La2LuScO6 (Pm)

La2LuScO6 was built from La3YO6 (Pm; itself made from La2O3 by substitution) by replacing 33.3% of the La by Lu in an ordered pattern, then replacing Y by Sc.

We optimised the atoms and lattice with plane-wave PBEsol, keeping the symmetry. We then ran the hybrid HSE03 on the result. For comparison we relaxed it with the machine-learned potential MACE-MPA-0.

Computing times, on virtual CPUs of a shared Intel Xeon (Granite Rapids) server
Method | k-points | One run
PBEsol | 4×7×4 | 2.8 min on 1 CPU
r2SCAN | 4×7×4 | 1.7 min on 1 CPU
HSE03 | 3×4×2 | 2.9 min on 2 CPUs
MACE-MPA-0 | n/a | under 1 s on 1 CPU
One run is the wall time to compute the 10-atom cell from scratch, at fixed geometry with those k-points, plus any analysis of its bands, orbitals and charges, which differs between methods.

An atom moved by 1.0 Å as the cell relaxed, so its bonds may not be those that it was built with. The cell's proportions changed by 40% as it relaxed. The HSE03 k-mesh misses a band edge, which was reached by a step of 0.08 eV along the PBEsol bands.

The crystal is monoclinic (Pm). Its primitive cell in JSON:
{"lattice_angstrom": [[-6.6032, 0.0, -0.8041], [0.0, 4.0046, 0.0], [-0.8997, 0.0, -6.1614]], "species": ["O", "O", "O", "O", "O", "O", "Sc", "Lu", "La", "La"], "fractional": [[0.6382, 0.5, 0.6938], [0.3661, 0.0, 0.8153], [0.0994, 0.5, 0.0707], [0.666, 0.0, 0.0824], [0.3488, 0.5, 0.394], [0.8935, 0.0, 0.4456], [0.685, 0.0, 0.7583], [0.3072, 0.5, 0.74], [0.2429, 0.0, 0.2251], [0.7529, 0.5, 0.2747]]}

Method | Band gap (eV) | Formation energy (eV/atom) | Volume per atom (Å³) | Bulk modulus (GPa)
PBEsol | 3.40 | −3.480 | 16.00 | n/a
HSE03 | 4.69 | n/a | n/a | n/a
MACE-MPA-0 | n/a | −3.640 | 16.55 | 85

In PBEsol the gap is indirect; the valence edge is mainly O p.

At 0 K, MACE-MPA-0 finds no imaginary vibration in a supercell of 80 atoms.